Computed properties of Hf5Nb4C6 (P1)

Hf5Nb4C6 was modelled from Hf3C2 (R-3m) by replacing 44.4% of the Hf by Nb in an ordered pattern.

PBEsol: plane-wave DFT (our DFT code), gave the structure
HSE06: hybrid DFT (our DFT code), at the PBEsol geometry
PET-OMAD-S: machine-learned potential, relaxed for itself

Computing times, on virtual CPUs of a shared AMD EPYC server
Method | k-points | One run
PBEsol (our DFT code) | 7×7×4 | 4.1 min on 1 CPU
r2SCAN (VASP) | 7×7×4 | not given
SCAN+rVV10 (VASP) | 7×7×4 | not given
HSE06 (our DFT code) | 7×7×4 | 2.5 min on 12 CPUs
HSE03 (our DFT code) | 7×7×4 | 1.8 min on 12 CPUs
PET-OMAD-S | n/a | under 1 s on 1 CPU
One run is the wall time to compute the 15-atom cell from scratch, at fixed geometry with those k-points, plus any analysis of its bands, orbitals and charges, which differs between methods.

The formation energy's elemental references include diamond-cubic C. HSE06 tends to make a metal's bands too wide and its moments too large, so a GGA is often nearer to measurement. The density of states is a broadened average over interpolated bands, and can be 20% or more from the value at the Fermi level itself.

The crystal is triclinic (P1). Its primitive cell in fractional coordinates:
a, b, c = 5.569, 5.524, 7.764 Å; α, β, γ = 100.64°, 84.8°, 119.7°
C 0.3297 0.2806 0.824
C 0.6661 0.9545 0.8237
C 0.0028 0.6269 0.8229
C 0.9998 0.3731 0.1785
C 0.3347 0.0501 0.1779
C 0.6665 0.7161 0.179
Nb 0.9988 0.9993 0.0006
Nb 0.3342 0.4206 0.326
Nb 0.6641 0.0835 0.3277
Nb 0.3363 0.9165 0.6748
Hf 0.332 0.6657 0.0004
Hf 0.6697 0.3359 0.0009
Hf 0.0045 0.7569 0.3368
Hf 0.6614 0.574 0.665
Hf 0.9993 0.2462 0.6618

Formation energy (eV/atom): PBEsol gives −0.758, PET-OMAD-S gives −0.753
Volume per atom (Å³): PBEsol gives 13.60, PET-OMAD-S gives 13.69
Bulk modulus (GPa): PET-OMAD-S gives 179
Density of states within 0.4 eV of E_F (states/eV per atom): PBEsol gives 0.39, HSE06 gives 0.25

It has no band gap in PBEsol, and the states at the Fermi level are mainly Nb d and Hf d. It has none in HSE06 or HSE03 either.

At 0 K, PET-OMAD-S finds no imaginary vibration in a supercell of 60 atoms. Its PBEsol energy of mixing from Hf3C2 and Nb3C2 in the R-3m structure is −14 meV/atom.